Relaxed structures: Ta5Nb2

In Ta5Nb2, every Nb atom was replaced by V, Zr, Hf or W. Each began in the structure of Ta5Nb2, and the atoms and the lattice relaxed within its symmetry.

Ta5V2 (I4/mmm), relaxed in PBEsol (VASP):
{"group": "I4/mmm", "cell": {"a": 3.198, "c": 22.461}, "sites": [["Ta", "2a", 0, 0, 0], ["Ta", "4e", 0, 0, 0.1513], ["Ta", "4e", 0, 0, 0.4246], ["V", "4e", 0, 0, 0.2803]]}

Ta5Zr2 (I4/mmm), relaxed in PBEsol (VASP):
{"group": "I4/mmm", "cell": {"a": 3.308, "c": 24.194}, "sites": [["Ta", "2a", 0, 0, 0], ["Ta", "4e", 0, 0, 0.1318], ["Ta", "4e", 0, 0, 0.4322], ["Zr", "4e", 0, 0, 0.2928]]}

Ta5Hf2 (I4/mmm), relaxed in PBEsol (VASP):
{"group": "I4/mmm", "cell": {"a": 3.305, "c": 23.996}, "sites": [["Hf", "4e", 0, 0, 0.2924], ["Ta", "2a", 0, 0, 0], ["Ta", "4e", 0, 0, 0.133], ["Ta", "4e", 0, 0, 0.4317]]}

Ta5Hf2 (I4/mmm), held on the lattice of Ta5Nb2, relaxed in r2SCAN (VASP):
{"group": "I4/mmm", "cell": {"a": 3.303, "c": 23.174}, "sites": [["Hf", "4e", 0, 0, 0.2914], ["Ta", "2a", 0, 0, 0], ["Ta", "4e", 0, 0, 0.1347], ["Ta", "4e", 0, 0, 0.431]]}

Ta5Hf2 (I4/mmm), held on the lattice of Ta5Nb2, relaxed in PBEsol (VASP):
{"group": "I4/mmm", "cell": {"a": 3.276, "c": 22.966}, "sites": [["Hf", "4e", 0, 0, 0.2909], ["Ta", "2a", 0, 0, 0], ["Ta", "4e", 0, 0, 0.1356], ["Ta", "4e", 0, 0, 0.4307]]}
